Relaxed structures: Fe3C

The outermost plane of Fe on both faces of a (100) film of Fe3C was replaced by Co, Ru or Os. The film has 24 atoms in its cell. They relaxed, at the in-plane lattice that an earlier step gave it.

A (100) film of Fe3C, about 8 Å thick, spin-polarized, relaxed in PBE:
24
Lattice="6.7298 0 0 0 4.4757 0 0 0 19.7911" pbc="T T F"
Fe 0.298 0.467 6.531
Fe 3.067 0.467 6.531
C 5.047 4.39 6.842
Fe 1.682 2.802 7.183
Fe 5.047 1.566 7.649
C 1.682 0.283 7.906
Fe 3.852 3.716 8.299
Fe 6.243 3.716 8.299
Fe 0.447 1.472 8.973
Fe 2.918 1.472 8.973
C 5.047 2.511 9.36
Fe 1.682 3.757 9.649
Fe 5.047 0.719 10.142
C 1.682 1.965 10.431
Fe 3.812 3.004 10.818
Fe 6.283 3.004 10.818
Fe 0.487 0.76 11.492
Fe 2.878 0.76 11.492
C 5.047 4.193 11.885
Fe 1.682 2.91 12.142
Fe 5.047 1.674 12.608
C 1.682 0.086 12.949
Fe 3.663 4.009 13.26
Fe 6.432 4.009 13.26

A (100) film of Fe3C, about 8 Å thick, with Co for the outermost Fe, spin-polarized, relaxed in PBE:
24
Lattice="6.7298 0 0 0 4.4757 0 0 0 19.7296" pbc="T T F"
Co 0.373 0.595 6.577
Co 2.992 0.595 6.577
C 5.047 4.423 6.855
Fe 1.682 2.76 7.17
Fe 5.047 1.606 7.562
C 1.682 0.246 7.889
Fe 3.851 3.728 8.253
Fe 6.244 3.728 8.253
Fe 0.442 1.466 8.974
Fe 2.923 1.466 8.974
C 5.047 2.5 9.299
Fe 1.682 3.747 9.625
Fe 5.047 0.729 10.105
C 1.682 1.976 10.43
Fe 3.807 3.01 10.755
Fe 6.288 3.01 10.755
Fe 0.486 0.748 11.476
Fe 2.879 0.748 11.476
C 5.047 4.229 11.841
Fe 1.682 2.87 12.167
Fe 5.047 1.715 12.56
C 1.682 0.053 12.875
Co 3.738 3.881 13.153
Co 6.357 3.881 13.153

A (100) film of Fe3C, about 8 Å thick, with Ru for the outermost Fe, spin-polarized, relaxed in PBE:
24
Lattice="6.7298 0 0 0 4.4757 0 0 0 19.7296" pbc="T T F"
Ru 0.306 0.583 6.42
Ru 3.059 0.583 6.42
C 5.047 4.445 6.765
Fe 1.682 2.754 7.082
Fe 5.047 1.578 7.69
C 1.682 0.22 7.818
Fe 3.857 3.715 8.276
Fe 6.238 3.715 8.276
Fe 0.45 1.462 8.943
Fe 2.914 1.462 8.943
C 5.047 2.529 9.349
Fe 1.682 3.746 9.582
Fe 5.047 0.729 10.148
C 1.682 1.946 10.381
Fe 3.815 3.014 10.786
Fe 6.279 3.014 10.786
Fe 0.492 0.761 11.453
Fe 2.873 0.761 11.453
C 5.047 4.255 11.912
Fe 1.682 2.898 12.04
Fe 5.047 1.721 12.648
C 1.682 0.031 12.965
Ru 3.671 3.892 13.31
Ru 6.424 3.892 13.31

A (100) film of Fe3C, about 8 Å thick, with Os for the outermost Fe, spin-polarized, relaxed in PBE:
24
Lattice="6.7298 0 0 0 4.4757 0 0 0 19.7296" pbc="T T F"
C 5.047 0.72 6.011
Os 0.275 0.764 6.448
Os 3.09 0.764 6.448
Fe 1.682 2.913 6.968
Fe 5.047 1.567 7.708
C 1.682 0.247 7.913
Fe 3.82 3.741 8.288
Fe 6.275 3.741 8.288
Fe 0.465 1.52 8.906
Fe 2.9 1.52 8.906
C 5.047 2.545 9.36
Fe 1.682 3.762 9.615
Fe 5.047 0.714 10.114
C 1.682 1.93 10.37
Fe 3.83 2.956 10.824
Fe 6.265 2.956 10.824
Fe 0.455 0.735 11.441
Fe 2.91 0.735 11.441
C 5.047 4.229 11.817
Fe 1.682 2.909 12.021
Fe 5.047 1.563 12.761
Os 3.639 3.711 13.282
Os 6.455 3.711 13.282
C 1.682 3.755 13.719
